Relaxed structures: ScMo5

In ScMo5, every Mo atom was replaced by Cr, Ta, W or Re. Each began in the structure of ScMo5, and the atoms and the lattice relaxed within its symmetry.

ScMo5 (C2/m), relaxed in PBEsol:
{"group": "C2/m", "cell": {"a": 10.071, "b": 3.153, "c": 6.315, "beta": 108.47}, "sites": [["Mo", "2c", 0, 0, 0.5], ["Mo", "4i", 0.1727, 0.5, 0.8303], ["Mo", "4i", 0.1728, 0.5, 0.3432], ["Sc", "2a", 0, 0, 0]]}

ScMo5 (C2/m), relaxed in HSE06:
{"group": "C2/m", "cell": {"a": 10.13, "b": 3.162, "c": 6.346, "beta": 108.55}, "sites": [["Mo", "2c", 0, 0, 0.5], ["Mo", "4i", 0.1739, 0.5, 0.8297], ["Mo", "4i", 0.1742, 0.5, 0.3452], ["Sc", "2a", 0, 0, 0]]}

ScMo5 (C2/m), relaxed in HISS:
{"group": "C2/m", "cell": {"a": 10.118, "b": 3.157, "c": 6.344, "beta": 108.52}, "sites": [["Mo", "2c", 0, 0, 0.5], ["Mo", "4i", 0.1743, 0.5, 0.8294], ["Mo", "4i", 0.1746, 0.5, 0.3459], ["Sc", "2a", 0, 0, 0]]}

ScCr5 (C2/m), relaxed in PBEsol:
{"group": "C2/m", "cell": {"a": 9.347, "b": 2.88, "c": 5.839, "beta": 108.73}, "sites": [["Cr", "2c", 0, 0, 0.5], ["Cr", "4i", 0.1744, 0.5, 0.8235], ["Cr", "4i", 0.1787, 0.5, 0.3517], ["Sc", "2a", 0, 0, 0]]}

ScCr5 (C2/m), relaxed in HSE06:
{"group": "C2/m", "cell": {"a": 9.41, "b": 2.889, "c": 5.844, "beta": 108.86}, "sites": [["Cr", "2c", 0, 0, 0.5], ["Cr", "4i", 0.1757, 0.5, 0.821], ["Cr", "4i", 0.1808, 0.5, 0.3539], ["Sc", "2a", 0, 0, 0]]}

ScCr5 (C2/m), relaxed in HISS:
{"group": "C2/m", "cell": {"a": 9.412, "b": 2.885, "c": 5.836, "beta": 108.9}, "sites": [["Cr", "2c", 0, 0, 0.5], ["Cr", "4i", 0.176, 0.5, 0.8187], ["Cr", "4i", 0.1825, 0.5, 0.3552], ["Sc", "2a", 0, 0, 0]]}

ScTa5 (C2/m), relaxed in PBEsol:
{"group": "C2/m", "cell": {"a": 10.484, "b": 3.283, "c": 6.77, "beta": 109.1}, "sites": [["Sc", "2a", 0, 0, 0], ["Ta", "2c", 0, 0, 0.5], ["Ta", "4i", 0.171, 0.5, 0.35], ["Ta", "4i", 0.1785, 0.5, 0.8263]]}

ScTa5 (C2/m), relaxed in HSE06:
{"group": "C2/m", "cell": {"a": 10.618, "b": 3.306, "c": 6.889, "beta": 109.46}, "sites": [["Sc", "2a", 0, 0, 0], ["Ta", "2c", 0, 0, 0.5], ["Ta", "4i", 0.1713, 0.5, 0.3549], ["Ta", "4i", 0.1805, 0.5, 0.8234]]}

ScTa5 (C2/m), relaxed in HISS:
{"group": "C2/m", "cell": {"a": 10.633, "b": 3.307, "c": 6.9, "beta": 109.41}, "sites": [["Sc", "2a", 0, 0, 0], ["Ta", "2c", 0, 0, 0.5], ["Ta", "4i", 0.1714, 0.5, 0.3564], ["Ta", "4i", 0.1807, 0.5, 0.8219]]}

ScW5 (C2/m), relaxed in PBEsol:
{"group": "C2/m", "cell": {"a": 10.133, "b": 3.162, "c": 6.378, "beta": 108.54}, "sites": [["Sc", "2a", 0, 0, 0], ["W", "2c", 0, 0, 0.5], ["W", "4i", 0.1718, 0.5, 0.3429], ["W", "4i", 0.1731, 0.5, 0.8313]]}

ScW5 (C2/m), relaxed in HSE06:
{"group": "C2/m", "cell": {"a": 10.18, "b": 3.177, "c": 6.428, "beta": 108.65}, "sites": [["Sc", "2a", 0, 0, 0], ["W", "2c", 0, 0, 0.5], ["W", "4i", 0.1724, 0.5, 0.345], ["W", "4i", 0.1748, 0.5, 0.8311]]}

ScW5 (C2/m), relaxed in HISS:
{"group": "C2/m", "cell": {"a": 10.163, "b": 3.172, "c": 6.435, "beta": 108.74}, "sites": [["Sc", "2a", 0, 0, 0], ["W", "2c", 0, 0, 0.5], ["W", "4i", 0.1723, 0.5, 0.3459], ["W", "4i", 0.1758, 0.5, 0.8313]]}

ScRe5 (C2/m), unstable to distortion according to a learned potential, relaxed in PBEsol:
{"group": "C2/m", "cell": {"a": 9.863, "b": 3.07, "c": 6.32, "beta": 109.11}, "sites": [["Re", "2c", 0, 0, 0.5], ["Re", "4i", 0.1662, 0.5, 0.8328], ["Re", "4i", 0.1742, 0.5, 0.3348], ["Sc", "2a", 0, 0, 0]]}

ScRe5 (C2/m), unstable to distortion according to a learned potential, relaxed in HSE06:
{"group": "C2/m", "cell": {"a": 9.889, "b": 3.082, "c": 6.313, "beta": 109.05}, "sites": [["Re", "2c", 0, 0, 0.5], ["Re", "4i", 0.168, 0.5, 0.8311], ["Re", "4i", 0.1733, 0.5, 0.3368], ["Sc", "2a", 0, 0, 0]]}

ScRe5 (C2/m), unstable to distortion according to a learned potential, relaxed in HISS:
{"group": "C2/m", "cell": {"a": 9.865, "b": 3.08, "c": 6.279, "beta": 108.89}, "sites": [["Re", "2c", 0, 0, 0.5], ["Re", "4i", 0.1689, 0.5, 0.8302], ["Re", "4i", 0.1723, 0.5, 0.3381], ["Sc", "2a", 0, 0, 0]]}

ScCr5 (C2/m), held on the lattice of ScMo5, spin-polarized, relaxed in r2SCAN (doubtful):
{"group": "C2/m", "cell": {"a": 10.156, "b": 3.178, "c": 6.365, "beta": 108.48}, "sites": [["Cr", "2c", 0, 0, 0.5], ["Cr", "4i", 0.1562, 0.5, 0.3505], ["Cr", "4i", 0.1885, 0.5, 0.8062], ["Sc", "2a", 0, 0, 0]]}

ScCr5 (C2/m), held on the lattice of ScMo5, spin-polarized, relaxed in PBEsol (doubtful):
{"group": "C2/m", "cell": {"a": 10.071, "b": 3.153, "c": 6.316, "beta": 108.47}, "sites": [["Cr", "2c", 0, 0, 0.5], ["Cr", "4i", 0.1619, 0.5, 0.7822], ["Cr", "4i", 0.1897, 0.5, 0.367], ["Sc", "2a", 0, 0, 0]]}
